Relaxed structures: MgSO4

One point defect at a time was put into MgSO4: O vacancy (site 1 of 3); O vacancy (site 2 of 3); O vacancy (site 3 of 3). The perfect cell has 24 atoms. Its lattice was held, and the atoms relaxed.

MgSO4 (Pmn21), relaxed in r2SCAN+D3(BJ)-ATM:
{"group": "Pmn2_1", "cell": {"a": 5.887, "b": 4.683, "c": 4.606}, "sites": [["Mg", "2a", 0, 0.0732, 0.9995], ["O", "2a", 0, 0.3698, 0.6661], ["O", "2a", 0, 0.6941, 0.2551], ["O", "4b", 0.1997, 0.821, 0.6973], ["S", "2a", 0, 0.6655, 0.5708]]}

A neutral O vacancy (site 1 of 3) in MgSO4 (Pmn21), 24-atom cell, relaxed in HSE06:
23
Lattice="0 -4.7211 -4.6504 0 4.7211 -4.6504 5.9172 0 4.6504" pbc="T T T"
Mg 0 -0.162 -9.132
S 0 1.699 -6.618
O 0 -1.854 -6.211
O 1.169 0.843 -6.083
Mg 0 -0.342 -4.754
S 2.964 -1.571 -4.321
O 2.963 -2.946 -3.869
O 2.954 1.775 -3.869
O 1.794 -0.836 -3.755
O 4.145 -0.849 -3.746
O 1.772 3.872 -3.746
O 0 1.371 -3.455
O 0 -3.212 -3.449
Mg 2.924 -4.366 -2.328
Mg 2.993 0.355 -2.328
S 0 1.492 -2.01
O 4.753 -3.971 -1.425
O 1.164 0.75 -1.425
O 4.748 0.843 -1.433
O 2.94 -1.446 -1.121
O 2.977 3.275 -1.121
S 2.953 -1.571 0.329
O 4.123 -0.836 0.896

A neutral O vacancy (site 1 of 3) in MgSO4 (Pmn21), 24-atom cell, relaxed in PBEsol:
23
Lattice="0 -4.7103 -4.6366 0 4.7103 -4.6366 5.9269 0 4.6366" pbc="T T T"
S 0 1.719 -6.598
O 0 -1.823 -6.199
O 1.178 0.851 -6.052
Mg 0 -0.34 -4.732
Mg 0 4.536 -4.468
S 2.964 -1.577 -4.311
O 2.961 -2.969 -3.87
O 2.965 1.742 -3.87
O 4.157 -0.853 -3.724
O 1.788 -0.833 -3.729
O 1.77 3.857 -3.724
O 0 -3.182 -3.458
O 0 1.379 -3.465
Mg 2.928 -4.354 -2.314
Mg 2.999 0.356 -2.314
S 0 1.497 -2.006
O 4.754 -3.964 -1.41
O 1.173 0.746 -1.41
O 4.749 0.851 -1.416
O 2.952 -1.448 -1.139
O 2.975 3.263 -1.139
S 2.963 -1.577 0.325
O 4.139 -0.833 0.907

A neutral O vacancy (site 1 of 3) in MgSO4 (Pmn21), 24-atom cell, relaxed in r2SCAN:
23
Lattice="0 -4.6988 -4.6237 0 4.6988 -4.6237 5.9082 0 4.6237" pbc="T T T"
S 0 1.715 -6.582
O 0 -1.816 -6.173
O 1.174 0.857 -6.037
Mg 0 -0.33 -4.716
Mg 0 4.519 -4.464
S 2.953 -1.577 -4.298
O 2.95 -2.96 -3.855
O 2.958 1.739 -3.855
O 4.142 -0.858 -3.719
O 1.782 -0.838 -3.722
O 1.766 3.84 -3.719
O 0 -3.186 -3.445
O 0 1.385 -3.449
Mg 2.918 -4.349 -2.309
Mg 2.99 0.35 -2.309
S 0 1.502 -1.998
O 4.74 -3.945 -1.41
O 1.168 0.754 -1.41
O 4.734 0.857 -1.413
O 2.946 -1.447 -1.131
O 2.962 3.252 -1.131
S 2.955 -1.577 0.325
O 4.126 -0.838 0.902

A neutral O vacancy (site 1 of 3) in MgSO4 (Pmn21), 24-atom cell, relaxed in r2SCAN+D3(BJ)-ATM:
23
Lattice="0 -4.6828 -4.6059 0 4.6828 -4.6059 5.8873 0 4.6059" pbc="T T T"
S 0 1.72 -6.557
O 0 -1.799 -6.149
O 1.173 0.863 -6.01
Mg 0 -0.324 -4.696
Mg 0 4.5 -4.449
S 2.941 -1.578 -4.283
O 2.937 -2.961 -3.843
O 2.95 1.722 -3.843
O 4.13 -0.862 -3.703
O 1.772 -0.839 -3.704
O 1.757 3.821 -3.703
O 0 -3.169 -3.436
O 0 1.387 -3.441
Mg 2.907 -4.336 -2.298
Mg 2.981 0.347 -2.298
S 0 1.503 -1.99
O 4.72 -3.928 -1.402
O 1.167 0.755 -1.402
O 4.715 0.863 -1.404
O 2.939 -1.445 -1.132
O 2.949 3.237 -1.132
S 2.947 -1.578 0.323
O 4.115 -0.839 0.902

A neutral O vacancy (site 2 of 3) in MgSO4 (Pmn21), 24-atom cell, relaxed in HSE06:
23
Lattice="0 -4.7211 -4.6504 0 4.7211 -4.6504 5.9172 0 4.6504" pbc="T T T"
S 0 1.531 -6.831
O 0 2.92 -6.315
O 1.17 0.823 -6.117
O 0 -1.813 -6.048
Mg 0 4.108 -4.792
Mg 0 -0.208 -4.683
S 2.949 -1.539 -4.312
O 2.9 -2.911 -3.845
O 4.157 -0.849 -3.753
O 3.018 1.81 -3.845
O 1.76 3.872 -3.753
O 1.803 -0.768 -3.742
O 0 1.485 -3.358
Mg 2.947 -4.355 -2.31
Mg 2.97 0.366 -2.31
S 0 1.555 -1.901
O 4.748 0.823 -1.466
O 4.747 -3.921 -1.355
O 1.17 0.8 -1.355
O 2.966 -1.429 -1.111
O 2.951 3.292 -1.111
S 2.968 -1.539 0.339
O 4.114 -0.768 0.909

A neutral O vacancy (site 2 of 3) in MgSO4 (Pmn21), 24-atom cell, relaxed in PBEsol:
23
Lattice="0 -4.7103 -4.6366 0 4.7103 -4.6366 5.9269 0 4.6366" pbc="T T T"
S 0 1.528 -6.827
O 0 2.943 -6.338
O 1.179 0.828 -6.084
O 0 -1.78 -6.031
Mg 0 4.095 -4.768
Mg 0 -0.203 -4.656
S 2.953 -1.545 -4.302
O 2.901 -2.933 -3.842
O 3.026 1.777 -3.842
O 1.799 -0.766 -3.723
O 4.17 -0.85 -3.728
O 1.757 3.86 -3.728
O 0 1.495 -3.365
Mg 2.953 -4.344 -2.296
Mg 2.974 0.366 -2.296
S 0 1.562 -1.892
O 4.748 0.828 -1.447
O 4.748 -3.911 -1.335
O 1.179 0.799 -1.335
O 2.968 -1.436 -1.13
O 2.959 3.275 -1.13
S 2.974 -1.545 0.334
O 4.128 -0.766 0.913

A neutral O vacancy (site 2 of 3) in MgSO4 (Pmn21), 24-atom cell, relaxed in r2SCAN:
23
Lattice="0 -4.6988 -4.6237 0 4.6988 -4.6237 5.9082 0 4.6237" pbc="T T T"
S 0 1.538 -6.797
O 0 2.936 -6.288
O 1.176 0.832 -6.072
O 0 -1.772 -6.028
Mg 0 -0.205 -4.651
Mg 0 4.109 -4.744
S 2.944 -1.548 -4.29
O 2.902 -2.928 -3.83
O 3.007 1.771 -3.83
O 4.151 -0.851 -3.72
O 1.789 -0.782 -3.716
O 1.757 3.848 -3.72
O 0 1.485 -3.357
Mg 2.945 -4.341 -2.292
Mg 2.963 0.358 -2.292
S 0 1.563 -1.893
O 4.733 0.832 -1.448
O 4.734 -3.889 -1.337
O 1.174 0.81 -1.337
O 2.959 -1.434 -1.122
O 2.95 3.265 -1.122
S 2.964 -1.548 0.333
O 4.12 -0.782 0.908

A neutral O vacancy (site 2 of 3) in MgSO4 (Pmn21), 24-atom cell, relaxed in r2SCAN+D3(BJ)-ATM:
23
Lattice="0 -4.6828 -4.6059 0 4.6828 -4.6059 5.8873 0 4.6059" pbc="T T T"
S 0 1.537 -6.775
O 0 2.937 -6.271
O 0 -1.754 -6.006
O 1.174 0.835 -6.047
Mg 0 4.099 -4.721
Mg 0 -0.201 -4.63
S 2.933 -1.549 -4.275
O 2.892 -2.929 -3.818
O 2.995 1.754 -3.818
O 4.138 -0.852 -3.702
O 1.778 -0.785 -3.7
O 1.749 3.831 -3.702
O 0 1.484 -3.349
Mg 2.935 -4.328 -2.282
Mg 2.952 0.355 -2.282
S 0 1.564 -1.886
O 4.713 0.835 -1.441
O 4.715 -3.87 -1.327
O 1.173 0.813 -1.327
O 2.947 -1.434 -1.123
O 2.94 3.249 -1.123
S 2.954 -1.549 0.331
O 4.109 -0.785 0.905

A neutral O vacancy (site 3 of 3) in MgSO4 (Pmn21), 24-atom cell, relaxed in HSE06:
23
Lattice="0 -4.7211 -4.6504 0 4.7211 -4.6504 5.9172 0 4.6504" pbc="T T T"
S 0.184 1.511 -6.61
O 0.043 -1.787 -6.214
O 0.004 2.917 -6.156
S 2.913 -1.504 -4.348
O 2.927 -2.898 -3.936
O 2.863 1.769 -3.885
O 1.733 -0.799 -3.783
O 4.081 -0.798 -3.743
O 1.752 3.918 -3.735
Mg 3.038 -4.328 -2.416
Mg 3.075 0.39 -2.289
S 0.038 1.554 -2.008
O 4.767 -3.875 -1.423
O 4.898 0.727 -1.355
O 1.207 0.826 -1.443
O 2.935 -1.437 -1.108
O 2.922 3.391 -1.146
Mg 5.887 4.378 -0.015
Mg 5.81 -0.467 0.057
S 2.896 -1.57 0.34
O 4.074 -0.866 0.94
O 5.868 -3.295 1.211
O 5.912 1.411 1.196

A neutral O vacancy (site 3 of 3) in MgSO4 (Pmn21), 24-atom cell, relaxed in PBEsol:
23
Lattice="0 -4.7103 -4.6366 0 4.7103 -4.6366 5.9269 0 4.6366" pbc="T T T"
S 0.193 1.516 -6.597
O 0.045 -1.753 -6.208
O 0.014 2.937 -6.147
S 2.923 -1.512 -4.332
O 2.932 -2.923 -3.929
O 2.862 1.736 -3.888
O 1.739 -0.794 -3.75
O 4.105 -0.805 -3.721
O 1.744 3.908 -3.711
Mg 3.022 -4.313 -2.389
Mg 3.077 0.392 -2.275
S 0.037 1.559 -2.007
O 4.764 -3.862 -1.41
O 1.214 0.824 -1.426
O 4.903 0.727 -1.345
O 2.925 3.369 -1.159
O 2.94 -1.437 -1.126
Mg 5.899 4.372 -0.011
Mg 5.824 -0.473 0.072
S 2.899 -1.574 0.337
O 4.083 -0.867 0.954
O 5.876 -3.271 1.181
O 5.923 1.412 1.169

A neutral O vacancy (site 3 of 3) in MgSO4 (Pmn21), 24-atom cell, relaxed in r2SCAN:
23
Lattice="0 -4.6988 -4.6237 0 4.6988 -4.6237 5.9082 0 4.6237" pbc="T T T"
S 0.184 1.514 -6.574
O 0.04 -1.747 -6.182
O 0.014 2.93 -6.129
S 2.915 -1.516 -4.319
O 2.923 -2.916 -3.909
O 2.861 1.732 -3.877
O 1.736 -0.8 -3.745
O 4.092 -0.811 -3.716
O 1.743 3.888 -3.706
Mg 3.012 -4.313 -2.383
Mg 3.059 0.384 -2.275
S 0.034 1.563 -1.998
O 4.749 -3.845 -1.41
O 1.207 0.833 -1.424
O 4.873 0.742 -1.344
O 2.918 3.352 -1.151
O 2.932 -1.435 -1.121
Mg 5.882 4.365 -0.012
Mg 5.806 -0.451 0.067
S 2.894 -1.574 0.333
O 4.073 -0.87 0.944
O 5.866 -3.268 1.185
O 5.906 1.417 1.173

A neutral O vacancy (site 3 of 3) in MgSO4 (Pmn21), 24-atom cell, relaxed in r2SCAN+D3(BJ)-ATM:
23
Lattice="0 -4.6828 -4.6059 0 4.6828 -4.6059 5.8873 0 4.6059" pbc="T T T"
S 0.187 1.513 -6.551
O 0.039 -1.73 -6.16
O 0.019 2.929 -6.108
S 2.907 -1.518 -4.301
O 2.913 -2.917 -3.892
O 2.85 1.716 -3.868
O 1.73 -0.801 -3.727
O 4.083 -0.815 -3.699
O 1.732 3.87 -3.689
Mg 2.991 -4.299 -2.365
Mg 3.048 0.383 -2.264
S 0.033 1.564 -1.992
O 4.727 -3.827 -1.404
O 1.205 0.835 -1.417
O 4.855 0.745 -1.338
O 2.908 3.333 -1.15
O 2.923 -1.432 -1.122
Mg 5.861 4.352 -0.012
Mg 5.787 -0.448 0.071
S 2.884 -1.573 0.332
O 4.06 -0.872 0.946
O 5.846 -3.252 1.173
O 5.885 1.417 1.162
